Relaxed structures: Rh3IrO8

One point defect at a time was put into Rh3IrO8: O vacancy (site 3 of 3); Rh vacancy (site 2 of 2). The perfect cell has 24 atoms. Its lattice was held, and the atoms relaxed.

A neutral O vacancy (site 3 of 3) in Rh3IrO8 (C2/m), 24-atom cell, relaxed in PBE (VASP):
23
Lattice="0 -6.257 0 -4.5223 3.1285 -4.5238 4.5468 3.1285 -4.5483" pbc="T T T"
O 1.399 0 -7.697
O 1.411 3.129 -7.682
O -1.374 0 -5.917
O -1.371 3.129 -5.937
O 0.917 -1.569 -5.371
O 0.917 1.569 -5.371
Ir 0.021 0 -4.526
Rh 4.528 0 -4.544
Rh -0.002 3.129 -4.548
O 3.64 -1.597 -3.691
O 3.64 1.597 -3.691
O -0.826 -1.569 -3.632
O -0.826 1.569 -3.632
O 1.395 0 -3.154
Rh 2.267 -4.64 -2.278
Rh -2.262 -1.564 -2.263
Rh 2.267 -1.617 -2.278
Rh -2.262 1.564 -2.263
O -1.394 -3.129 -1.395
O -1.379 0 -1.386
O 0.863 -4.676 -0.901
O 0.863 -1.581 -0.901
Ir 0.005 0 -0.02

A neutral Rh vacancy (site 2 of 2) in Rh3IrO8 (C2/m), 24-atom cell, relaxed in PBE (VASP):
{"group": "C2/m", "cell": {"a": 12.793, "b": 6.257, "c": 9.069, "beta": 134.84}, "sites": [["Ir", "2a", 0, 0, 0], ["Ir", "2d", 0, 0.5, 0.5], ["O", "4i", 0.142, 0, 0.9804], ["O", "4i", 0.1511, 0.5, 0.4964], ["O", "4i", 0.1591, 0, 0.4992], ["O", "4i", 0.1623, 0.5, 0.0173], ["O", "8j", 0.0966, 0.2488, 0.1915], ["O", "8j", 0.1029, 0.2792, 0.7025], ["Rh", "2b", 0, 0.5, 0], ["Rh", "4e", 0.25, 0.25, 0], ["Rh", "4f", 0.25, 0.25, 0.5]]}
